Relaxed structures: Y2CuSe

One point defect at a time was put into Y2CuSe: Se vacancy; Y vacancy (7-fold site); Y interstitial. The perfect cell has 32 atoms. Its lattice was held, and the atoms relaxed.

Y2CuSe (P21/m), relaxed in r2SCAN:
{"group": "P2_1/m", "cell": {"a": 3.966, "b": 4.087, "c": 11.532, "beta": 99.9}, "sites": [["Cu", "2e", 0.4624, 0.25, 0.9252], ["Se", "2e", 0.1935, 0.25, 0.3865], ["Y", "2e", 0.066, 0.25, 0.1312], ["Y", "2e", 0.3209, 0.25, 0.6422]]}

Y2CuSe (P21/m), relaxed in PBEsol:
{"group": "P2_1/m", "cell": {"a": 3.909, "b": 4.049, "c": 11.389, "beta": 99.88}, "sites": [["Cu", "2e", 0.4631, 0.25, 0.9268], ["Se", "2e", 0.193, 0.25, 0.3855], ["Y", "2e", 0.0666, 0.25, 0.1322], ["Y", "2e", 0.3188, 0.25, 0.638]]}

A neutral Se vacancy in Y2CuSe (P21/m), 32-atom cell, relaxed in r2SCAN:
31
Lattice="0 0 8.1749 7.9314 0 -4.0874 1.9828 11.3601 -4.0874" pbc="T T T"
Se 7.889 4.377 -5.109
Y 7.924 7.264 -5.109
Cu 7.935 10.524 -5.109
Cu 5.943 0.843 -3.058
Se 5.939 6.963 -3.053
Y 1.984 9.87 -3.068
Y 5.946 9.866 -3.082
Y 5.921 4.074 -3.019
Y 7.928 1.501 -1.022
Y 3.967 1.568 -1.022
Se 7.975 4.379 -1.022
Y 3.967 7.298 -1.022
Y 7.934 7.267 -1.022
Cu 3.969 10.502 -1.022
Cu 7.926 10.523 -1.022
Cu 1.989 0.845 1.016
Cu 5.943 0.843 1.014
Y 2.012 4.076 0.977
Y 5.921 4.074 0.976
Se 1.992 6.967 1.012
Se 5.939 6.963 1.01
Y 1.984 9.87 1.025
Y 5.946 9.866 1.038
Y 3.964 1.495 3.066
Y 7.937 1.504 3.066
Se 3.967 4.369 3.066
Y 3.968 7.276 3.066
Cu 3.963 10.532 3.066
Cu 1.989 0.845 5.116
Se 1.992 6.967 5.12
Y 2.012 4.076 5.154

A neutral Se vacancy in Y2CuSe (P21/m), 32-atom cell, relaxed in PBEsol:
31
Lattice="0 0 8.0979 7.8181 0 -4.049 1.9545 11.2204 -4.049" pbc="T T T"
Se 7.774 4.309 -5.061
Y 7.813 7.129 -5.061
Cu 7.82 10.414 -5.061
Y 5.861 9.739 -3.053
Cu 5.855 0.818 -3.027
Y 5.838 4.063 -2.993
Se 5.856 6.893 -3.028
Y 1.957 9.738 -3.038
Y 7.82 1.49 -1.012
Y 3.91 1.571 -1.012
Se 7.864 4.311 -1.012
Y 7.819 7.131 -1.012
Y 3.91 7.158 -1.012
Cu 3.912 10.39 -1.012
Cu 7.814 10.41 -1.012
Cu 1.963 0.82 1.004
Cu 5.855 0.818 1.002
Y 1.981 4.063 0.97
Y 5.838 4.063 0.969
Se 1.961 6.894 1.005
Se 5.856 6.893 1.003
Y 1.957 9.738 1.013
Y 5.861 9.739 1.028
Y 3.907 1.486 3.037
Y 7.819 1.491 3.037
Se 3.91 4.302 3.037
Y 3.91 7.139 3.037
Cu 3.907 10.42 3.037
Cu 1.963 0.82 5.069
Y 1.981 4.063 5.104
Se 1.961 6.894 5.069

A neutral Y vacancy (7-fold site) in Y2CuSe (P21/m), 32-atom cell, relaxed in r2SCAN:
31
Lattice="0 0 8.1749 7.9314 0 -4.0874 1.9828 11.3601 -4.0874" pbc="T T T"
Se 7.939 4.372 -5.109
Y 7.937 7.311 -5.109
Cu 8.05 10.54 -5.109
Y 5.948 9.954 -3.157
Y 5.94 4.073 -3.056
Se 5.951 6.994 -3.071
Y 1.985 9.877 -3.065
Cu 5.965 0.837 -3.004
Y 8.097 1.464 -1.022
Se 3.968 4.305 -1.022
Se 7.924 4.375 -1.022
Y 3.976 7.303 -1.022
Y 7.918 7.318 -1.022
Cu 4.044 10.469 -1.022
Cu 7.855 10.472 -1.022
Cu 1.96 0.841 0.963
Cu 5.965 0.837 0.96
Y 1.993 4.044 1.009
Y 5.94 4.073 1.012
Se 1.985 6.96 1.026
Se 5.951 6.994 1.027
Y 1.985 9.877 1.021
Y 5.948 9.954 1.113
Y 3.964 1.466 3.066
Y 7.751 1.466 3.066
Se 3.966 4.374 3.066
Y 3.972 7.308 3.066
Cu 3.847 10.559 3.066
Y 1.993 4.044 5.122
Se 1.985 6.96 5.105
Cu 1.96 0.841 5.169

A neutral Y vacancy (7-fold site) in Y2CuSe (P21/m), 32-atom cell, relaxed in PBEsol:
31
Lattice="0 0 8.0979 7.8181 0 -4.049 1.9545 11.2204 -4.049" pbc="T T T"
Se 7.818 4.308 -5.061
Y 7.821 7.165 -5.061
Cu 7.916 10.432 -5.061
Y 5.862 9.81 -3.118
Cu 5.867 0.813 -2.98
Y 5.854 4.084 -3.022
Se 5.864 6.927 -3.038
Y 1.958 9.751 -3.033
Y 7.954 1.459 -1.012
Se 3.913 4.173 -1.012
Se 7.82 4.31 -1.012
Y 3.915 7.121 -1.012
Y 7.81 7.168 -1.012
Cu 3.983 10.384 -1.012
Cu 7.745 10.386 -1.012
Cu 1.945 0.816 0.959
Cu 5.867 0.813 0.956
Y 1.967 4.053 0.993
Y 5.854 4.084 0.997
Se 1.957 6.893 1.014
Se 5.864 6.927 1.013
Y 1.958 9.751 1.008
Y 5.862 9.81 1.094
Y 3.908 1.464 3.037
Y 7.672 1.459 3.037
Se 3.909 4.311 3.037
Y 3.913 7.165 3.037
Cu 3.808 10.445 3.037
Cu 1.945 0.816 5.115
Y 1.967 4.053 5.08
Se 1.957 6.893 5.059

A neutral Y interstitial in Y2CuSe (P21/m), 32-atom cell, relaxed in r2SCAN:
33
Lattice="0 0 8.1749 7.9314 0 -4.0874 1.9828 11.3601 -4.0874" pbc="T T T"
Se 7.922 4.533 -5.105
Y 7.894 7.352 -5.103
Cu 7.764 10.513 -4.975
Y 4.814 9.706 -3.734
Se 5.947 7.038 -3.062
Cu 5.893 0.932 -3.012
Y 5.932 4.088 -3.044
Y 1.747 9.787 -2.825
Y 7.083 9.731 -2.426
Cu 4.15 10.481 -1.169
Y 7.937 1.459 -1.03
Se 3.962 4.343 -1.018
Se 7.932 4.27 -1.018
Y 3.991 7.242 -1.031
Y 3.957 1.441 -0.909
Y 7.993 7.022 -0.939
Cu 8.575 10.854 -0.835
Y 2.243 9.794 0.77
Cu 1.839 0.923 1.003
Cu 6.107 0.942 1.034
Y 1.98 4.095 1.029
Y 5.948 4.11 1.007
Se 1.97 6.95 1
Se 5.947 6.975 1.014
Y 5.949 9.903 1.027
Cu 3.277 10.852 2.904
Y 3.973 1.398 2.956
Y 3.915 6.992 2.978
Y 7.919 1.775 3.08
Se 3.98 4.229 3.063
Cu 2.028 0.912 5.073
Y 2.004 4.054 5.103
Se 2.002 6.925 5.129

A neutral Y interstitial in Y2CuSe (P21/m), 32-atom cell, relaxed in PBEsol:
33
Lattice="0 0 8.0979 7.8181 0 -4.049 1.9545 11.2204 -4.049" pbc="T T T"
Se 7.813 4.508 -5.057
Y 7.774 7.261 -5.06
Cu 7.64 10.38 -4.908
Y 4.757 9.541 -3.738
Cu 5.806 0.905 -2.972
Y 5.849 4.073 -3.013
Se 5.861 6.941 -3.033
Y 1.721 9.676 -2.794
Y 6.96 9.561 -2.356
Cu 4.095 10.348 -1.174
Y 7.825 1.44 -1.018
Se 7.817 4.193 -1.005
Se 3.901 4.272 -1.008
Y 3.937 7.106 -1.011
Y 3.892 1.427 -0.89
Y 7.886 6.898 -0.928
Cu 8.473 10.748 -0.846
Y 2.204 9.671 0.761
Cu 1.807 0.884 0.989
Cu 6.025 0.9 1.027
Y 1.957 4.079 1.026
Y 5.86 4.104 0.999
Se 1.928 6.884 0.985
Se 5.863 6.92 1.007
Y 5.86 9.793 1.015
Y 3.929 1.375 2.909
Y 3.85 6.862 2.948
Cu 3.229 10.751 2.876
Se 3.929 4.146 3.036
Y 7.809 1.8 3.051
Cu 2.007 0.894 5.006
Y 1.978 4.054 5.052
Se 1.982 6.872 5.088
